Relaxed structures: TiPtAuCu

In TiPtAuCu, every Cu atom was replaced by Li or Ag. Each began in the structure of TiPtAuCu, and the atoms and the lattice relaxed within its symmetry.

TiPtAuCu (I-4m2), relaxed in SG4 (VASP):
{"group": "I-4m2", "cell": {"a": 3.883, "c": 7.683}, "sites": [["Au", "2c", 0, 0.5, 0.25], ["Cu", "2b", 0, 0, 0.5], ["Pt", "2d", 0, 0.5, 0.75], ["Ti", "2a", 0, 0, 0]]}

TiPtAuCu (I-4m2), relaxed in AM05 (VASP):
{"group": "I-4m2", "cell": {"a": 3.877, "c": 7.681}, "sites": [["Au", "2c", 0, 0.5, 0.25], ["Cu", "2b", 0, 0, 0.5], ["Pt", "2d", 0, 0.5, 0.75], ["Ti", "2a", 0, 0, 0]]}

TiPtAuCu (I-4m2), relaxed in HSE06 (our DFT code):
{"group": "I-4m2", "cell": {"a": 3.927, "c": 7.666}, "sites": [["Au", "2c", 0, 0.5, 0.25], ["Cu", "2b", 0, 0, 0.5], ["Pt", "2d", 0, 0.5, 0.75], ["Ti", "2a", 0, 0, 0]]}

TiPtAuLi (started in I-4m2), relaxed in PBEsol (our DFT code):
{"group": "F-43m", "cell": {"a": 6.188}, "sites": [["Au", "4d", 0.25, 0.25, 0.75], ["Li", "4b", 0, 0, 0.5], ["Pt", "4c", 0.25, 0.25, 0.25], ["Ti", "4a", 0, 0, 0]]}

TiPtAuLi (started in I-4m2), relaxed in AM05 (VASP):
{"group": "F-43m", "cell": {"a": 6.181}, "sites": [["Au", "4d", 0.25, 0.25, 0.75], ["Li", "4b", 0, 0, 0.5], ["Pt", "4c", 0.25, 0.25, 0.25], ["Ti", "4a", 0, 0, 0]]}

TiPtAuLi (started in I-4m2), relaxed in HSE06 (our DFT code):
{"group": "F-43m", "cell": {"a": 6.22}, "sites": [["Au", "4d", 0.25, 0.25, 0.75], ["Li", "4b", 0, 0, 0.5], ["Pt", "4c", 0.25, 0.25, 0.25], ["Ti", "4a", 0, 0, 0]]}

TiPtAuAg (I-4m2), relaxed in PBEsol (our DFT code):
{"group": "I-4m2", "cell": {"a": 3.981, "c": 7.919}, "sites": [["Ag", "2b", 0, 0, 0.5], ["Au", "2c", 0, 0.5, 0.25], ["Pt", "2d", 0, 0.5, 0.75], ["Ti", "2a", 0, 0, 0]]}

TiPtAuAg (I-4m2), relaxed in SG4 (VASP):
{"group": "I-4m2", "cell": {"a": 3.976, "c": 7.917}, "sites": [["Ag", "2b", 0, 0, 0.5], ["Au", "2c", 0, 0.5, 0.25], ["Pt", "2d", 0, 0.5, 0.75], ["Ti", "2a", 0, 0, 0]]}

TiPtAuAg (I-4m2), relaxed in AM05 (VASP):
{"group": "I-4m2", "cell": {"a": 3.97, "c": 7.918}, "sites": [["Ag", "2b", 0, 0, 0.5], ["Au", "2c", 0, 0.5, 0.25], ["Pt", "2d", 0, 0.5, 0.75], ["Ti", "2a", 0, 0, 0]]}

TiPtAuAg (I-4m2), relaxed in HSE06 (our DFT code):
{"group": "I-4m2", "cell": {"a": 4.032, "c": 7.879}, "sites": [["Ag", "2b", 0, 0, 0.5], ["Au", "2c", 0, 0.5, 0.25], ["Pt", "2d", 0, 0.5, 0.75], ["Ti", "2a", 0, 0, 0]]}

TiPtAuLi (I-4m2), held on the lattice of TiPtAuCu, relaxed in r2SCAN (our DFT code):
{"group": "I-4m2", "cell": {"a": 3.929, "c": 7.663}, "sites": [["Au", "2c", 0, 0.5, 0.25], ["Li", "2b", 0, 0, 0.5], ["Pt", "2d", 0, 0.5, 0.75], ["Ti", "2a", 0, 0, 0]]}

TiPtAuLi (I-4m2), held on the lattice of TiPtAuCu, relaxed in PBEsol (our DFT code):
{"group": "I-4m2", "cell": {"a": 3.886, "c": 7.68}, "sites": [["Au", "2c", 0, 0.5, 0.25], ["Li", "2b", 0, 0, 0.5], ["Pt", "2d", 0, 0.5, 0.75], ["Ti", "2a", 0, 0, 0]]}

TiPtAuLi (I-4m2), held on the lattice of TiPtAuCu, relaxed in AM05 (VASP):
{"group": "I-4m2", "cell": {"a": 3.877, "c": 7.681}, "sites": [["Au", "2c", 0, 0.5, 0.25], ["Li", "2b", 0, 0, 0.5], ["Pt", "2d", 0, 0.5, 0.75], ["Ti", "2a", 0, 0, 0]]}

TiPtAuLi (I-4m2), held on the lattice of TiPtAuCu, relaxed in HSE06 (our DFT code):
{"group": "I-4m2", "cell": {"a": 3.926, "c": 7.666}, "sites": [["Au", "2c", 0, 0.5, 0.25], ["Li", "2b", 0, 0, 0.5], ["Pt", "2d", 0, 0.5, 0.75], ["Ti", "2a", 0, 0, 0]]}
